ZrTa2MoS8 (Cm)

The starting structure is that of MoS2 (P6_3/mmc), with 1/2 of the Mo replaced by Ta and 1/4 of the Mo replaced by Zr in one ordered arrangement.

Structure relaxed by r2SCAN+D3(BJ) in the program VASP. Also run on that structure: optPBE-vdW (VASP). Relaxed separately: rev-vdW-DF2 (VASP).

Computing times, on virtual CPUs of a shared AMD EPYC server
Method | k-points | One run
r2SCAN+D3(BJ) (VASP) | 9×6×9 | not given
r2SCAN+D3(BJ) (GPAW) | 9×6×9 | 38 min on 8 CPUs
rev-vdW-DF2 (VASP) | 9×6×9 | not given
optPBE-vdW (VASP) | 9×6×9 | not given
One run is the wall time to compute the 12-atom cell from scratch, at fixed geometry with those k-points, plus any analysis of its bands, orbitals and charges, which differs between methods.

The formation energy's elemental references include the S8 molecule. optPBE-vdW is a nonlocal van der Waals functional whose exchange was fitted to molecular dimers. The density of states is a broadened average over interpolated bands, and can be 20% or more from the value at the Fermi level itself.

Formation energy (eV/atom): r2SCAN+D3(BJ) gives −1.255, rev-vdW-DF2 gives −1.193
Volume per atom (Å³): r2SCAN+D3(BJ) gives 19.79, rev-vdW-DF2 gives 19.68
Density of states within 0.4 eV of E_F (states/eV per atom): r2SCAN+D3(BJ) gives 0.48, rev-vdW-DF2 gives 0.53, optPBE-vdW gives 0.52

It has no band gap in r2SCAN+D3(BJ).

data_ZrTa2MoS8
_symmetry_space_group_name_H-M 'Cm'
_symmetry_Int_Tables_number 8
_cell_length_a 25.13
_cell_length_b 3.337
_cell_length_c 5.818
_cell_angle_alpha 90
_cell_angle_beta 103.28
_cell_angle_gamma 90
loop_
_atom_site_label
_atom_site_fract_x
_atom_site_fract_y
_atom_site_fract_z
S1 0.8138 0 0.4854
S2 0.1909 0 0.5343
S3 0.9362 0 0.6077
S4 0.0591 0 0.4035
S5 0.3128 0 0.9781
S6 0.6886 0 0.0106
S7 0.4374 0 0.1011
S8 0.5612 0 0.8839
Zr1 0.6249 0 0.2941
Mo1 0.3749 0 0.7117
Ta1 0.125 0 0.7829
Ta2 0.8752 0 0.2066